Relaxed structures: AgSnN

In AgSnN, every Sn atom was replaced by Ge or Pb. Each began in the structure of AgSnN, and the atoms and the lattice relaxed within its symmetry.

AgSnN (P63mc), unstable to distortion according to a learned potential, relaxed in PBEsol (SIESTA):
{"group": "P6_3mc", "cell": {"a": 3.277, "c": 10.424}, "sites": [["Ag", "2b", "1/3", "2/3", 0.2685], ["N", "2b", "1/3", "2/3", 0.5901], ["Sn", "2a", 0, 0, 0.486]]}

AgGeN (P63mc), unstable to distortion according to a learned potential, relaxed in PBEsol (SIESTA):
{"group": "P6_3mc", "cell": {"a": 3.005, "c": 10.592}, "sites": [["Ag", "2b", "1/3", "2/3", 0.2798], ["Ge", "2a", 0, 0, 0.4902], ["N", "2b", "1/3", "2/3", 0.5746]]}

AgPbN (P63mc), unstable to distortion according to a learned potential, relaxed in PBEsol (SIESTA):
{"group": "P6_3mc", "cell": {"a": 3.443, "c": 10.287}, "sites": [["Ag", "2b", "1/3", "2/3", 0.2547], ["N", "2b", "1/3", "2/3", 0.6051], ["Pb", "2a", 0, 0, 0.4848]]}

AgPbN (P63mc), held on the lattice of AgSnN, relaxed in PBE (VASP):
{"group": "P6_3mc", "cell": {"a": 3.306, "c": 10.732}, "sites": [["Ag", "2b", "1/3", "2/3", 0.2583], ["N", "2b", "1/3", "2/3", 0.6012], ["Pb", "2a", 0, 0, 0.4851]]}

AgPbN (P63mc), held on the lattice of AgSnN, relaxed in PBEsol (SIESTA):
{"group": "P6_3mc", "cell": {"a": 3.277, "c": 10.424}, "sites": [["Ag", "2b", "1/3", "2/3", 0.257], ["N", "2b", "1/3", "2/3", 0.6056], ["Pb", "2a", 0, 0, 0.4821]]}
